Relaxed structures: CuCrO4

In CuCrO4, a fraction x of the Cu atoms was replaced by Co. Every composition used one cell of 12 atoms with 2 of these sites, and the atoms and the lattice relaxed.

CuCrO4 (Cmcm), spin-polarized, unstable to distortion according to a learned potential, relaxed in PBEsol (VASP):
{"group": "Cmcm", "cell": {"a": 5.462, "b": 8.095, "c": 6.241}, "sites": [["Cr", "4c", 0, 0.3557, 0.75], ["Cu", "4a", 0, 0, 0], ["O", "8f", 0, 0.2391, 0.5374], ["O", "8g", 0.2435, 0.0267, 0.25]]}

CoCrO4 (Cmcm), spin-polarized, relaxed in PBEsol (VASP):
{"group": "Cmcm", "cell": {"a": 5.393, "b": 7.918, "c": 5.852}, "sites": [["Co", "4a", 0, 0, 0], ["Cr", "4c", 0, 0.3572, 0.75], ["O", "8f", 0, 0.2331, 0.5262], ["O", "8g", 0.2315, 0.0199, 0.25]]}
